Relaxed structures: AlB7N8

One point defect at a time was put into AlB7N8: B vacancy (site 3 of 7); Li interstitial. The perfect cell has 48 atoms. Its lattice was held, and the atoms relaxed.

AlB7N8 (Cm), relaxed in PBE (VASP):
{"group": "Cm", "cell": {"a": 11.539, "b": 2.628, "c": 8.752, "beta": 128.49}, "sites": [["Al", "2a", 0.375, 0.5, 0.6237], ["B", "2a", 0.0078, 0.5, 0.5004], ["B", "2a", 0.1176, 0, 0.3628], ["B", "2a", 0.1305, 0.5, 0.8804], ["B", "2a", 0.2457, 0.5, 0.2427], ["B", "2a", 0.2491, 0, 0.7601], ["B", "2a", 0.3739, 0, 0.1267], ["B", "2a", 0.4976, 0.5, 0.0036], ["N", "2a", 0.0899, 0.5, 0.0267], ["N", "2a", 0.0981, 0, 0.5283], ["N", "2a", 0.2013, 0.5, 0.3788], ["N", "2a", 0.2215, 0, 0.9159], ["N", "2a", 0.3399, 0.5, 0.799], ["N", "2a", 0.3431, 0, 0.2812], ["N", "2a", 0.465, 0.5, 0.1563], ["N", "2a", 0.4939, 0, 0.6636]]}

A neutral B vacancy (site 3 of 7) in AlB7N8 (Cm), 48-atom cell, spin-polarized, relaxed in PBE (VASP):
47
Lattice="5.7693 -3.9423 0.0076 -5.7693 -3.9423 -0.0076 -0.3128 -3.9423 -6.8507" pbc="T T T"
B -0.348 -9.199 -6.838
B 5.386 -7.882 -6.823
B -0.383 -6.573 -6.831
N 0.566 -5.256 -6.673
N 0.594 -10.494 -6.648
N 0.594 -7.904 -6.648
B -2.465 -7.88 -5.995
B 3.305 -6.575 -5.987
B -2.45 -5.256 -5.965
N -1.569 -9.199 -5.823
N 4.195 -7.882 -5.763
N -1.574 -6.573 -5.771
B 1.2 -7.889 -5.177
B -4.569 -6.566 -5.185
B 1.187 -5.256 -5.196
N -3.669 -7.88 -4.949
N 2.1 -6.575 -4.941
N -3.658 -5.256 -4.892
B -0.924 -9.199 -4.406
B -0.935 -6.572 -4.36
B -0.935 -3.941 -4.36
N -0.057 -7.886 -4.256
N -0.056 -5.256 -4.253
N -0.057 -2.626 -4.256
N 3.645 -5.256 -3.468
B -2.939 -7.883 -3.43
B 2.83 -6.572 -3.422
B -2.95 -5.256 -3.412
N -2.058 -6.572 -3.231
N -2.058 -3.941 -3.231
Al 0.593 -7.89 -2.566
Al 0.617 -5.256 -2.574
Al 0.593 -2.623 -2.566
N 1.789 -6.563 -2.306
N -4.006 -5.256 -2.304
N 1.789 -3.95 -2.306
B -1.592 -6.585 -1.637
B -1.592 -3.928 -1.637
N -0.744 -5.256 -1.379
N -0.684 -7.729 -1.335
N -0.684 -2.784 -1.335
B 2.183 -6.565 -0.822
B -3.624 -5.256 -0.82
B 2.183 -3.948 -0.822
N -2.763 -3.945 -0.579
N 3.006 -2.626 -0.571
N 2.921 -5.256 -0.437

A neutral Li interstitial in AlB7N8 (Cm), 48-atom cell, relaxed in PBE (VASP):
49
Lattice="5.7693 -3.9423 0.0076 -5.7693 -3.9423 -0.0076 -0.3128 -3.9423 -6.8507" pbc="T T T"
B -0.287 -9.352 -6.844
B -0.287 -6.471 -6.844
N 0.601 -10.569 -6.688
N 0.607 -7.911 -6.687
N 0.601 -5.254 -6.688
B 3.306 -6.602 -6.002
B -2.463 -5.278 -6.01
B -2.576 -7.911 -5.92
N -1.581 -9.244 -5.787
N 4.2 -7.911 -5.803
N -1.581 -6.579 -5.787
B 1.199 -7.911 -5.199
B -4.578 -6.589 -5.203
B 1.191 -5.291 -5.195
N -3.66 -5.285 -4.951
N -3.69 -7.911 -4.912
N 2.109 -6.596 -4.943
B -0.929 -9.223 -4.379
B -0.929 -6.6 -4.379
B -0.922 -3.969 -4.398
N -0.059 -7.911 -4.286
N -0.059 -5.292 -4.291
N -0.059 -2.647 -4.291
B 2.803 -6.589 -3.452
B -2.966 -5.292 -3.459
B -2.94 -7.911 -3.416
N -2.06 -6.598 -3.256
N -2.072 -3.969 -3.295
N 3.709 -5.283 -3.248
Al 0.612 -7.911 -2.608
Al 0.619 -5.262 -2.618
Al 0.619 -2.676 -2.618
N 1.769 -6.593 -2.329
N -4 -5.287 -2.337
N 1.795 -3.969 -2.307
B -1.563 -3.969 -1.842
B -1.582 -6.611 -1.668
B 4.187 -5.269 -1.66
N -0.746 -7.911 -1.402
N -0.734 -5.32 -1.411
N -0.734 -2.618 -1.411
B 2.175 -6.596 -0.855
B -3.594 -5.284 -0.862
B 2.179 -3.969 -0.842
N 3.022 -5.287 -0.593
N -2.763 -3.969 -0.602
N 3.022 -2.652 -0.593
Li -0.945 -3.969 -0.183
B 5.716 -3.969 0.002
